Monoclinic InAlS2 from first principles

The starting structure is a calculated one from the Alexandria database (agm003033941).

Structure relaxed by rVV10 in our DFT code. Also run on that structure: G0W0@r2SCAN (VASP). Relaxed separately: r2SCAN+rVV10 (our DFT code).

Computing times, on virtual CPUs of a shared AMD EPYC server
Method | k-points | One run
rVV10 (our DFT code) | 5×5×5 | 38 s on 1 CPU
r2SCAN+rVV10 (our DFT code) | 5×5×5 | 32 s on 1 CPU
MS1 (VASP) | 5×5×5 | not given
HSE06 (VASP) | 3×3×3 | not given
HISS (our DFT code) | 3×3×3 | 48 s on 1 CPU
G0W0@r2SCAN (VASP) | 2×2×2 | not given
evGW0@r2SCAN (VASP) | 2×2×2 | not given
One run is the wall time to compute the 8-atom cell from scratch, at fixed geometry with those k-points, plus any analysis of its bands, orbitals and charges, which differs between methods.

The G0W0@r2SCAN gap is rough, as its basis and k-mesh aren't fully converged. The formation energy's elemental references include the S8 molecule. The geometry comes from the rVV10 functional, which tends to make lattice constants too large, by up to about 3%.

Band gap (eV): rVV10 gives 0.98, G0W0@r2SCAN gives 1.79, r2SCAN+rVV10 gives 0.76
Formation energy (eV/atom): rVV10 gives −0.957, r2SCAN+rVV10 gives −0.993
Volume per atom (Å³): rVV10 gives 25.10, r2SCAN+rVV10 gives 23.87
Bulk modulus (GPa): rVV10 gives 25, r2SCAN+rVV10 gives 28

In rVV10 the gap is indirect; the valence edge is mainly In s and S p; the conduction edge is mainly In p. The self-consistent evGW0@r2SCAN in the program VASP gives a band gap of 1.83 eV. The cohesive energies that follow leave out zero-point motion and spin-orbit coupling. Auxiliary-field quantum Monte Carlo (AFQMC, in our DFT code with VASP) gives a cohesive energy of 4.04 ± 0.09 eV/atom at the rVV10 geometry, while PBEsol gives 4.10, r2SCAN gives 3.92, Hartree-Fock gives 2.49 and the RPA on Hartree-Fock's orbitals gives 3.70.

At 0 K, rVV10 finds no imaginary vibration at the zone centre.

data_InAlS2
_symmetry_space_group_name_H-M 'Cm'
_symmetry_Int_Tables_number 8
_cell_length_a 6.159
_cell_length_b 12.135
_cell_length_c 6.15
_cell_angle_alpha 90
_cell_angle_beta 119.09
_cell_angle_gamma 90
loop_
_atom_site_label
_atom_site_fract_x
_atom_site_fract_y
_atom_site_fract_z
Al1 0.313 0 0.5796
Al2 0.5877 0 0.3054
S1 0.2491 0 0.9087
S2 0.9167 0 0.2415
S3 0.0165 0.3584 0.5083
In1 0.4896 0.305 0.9925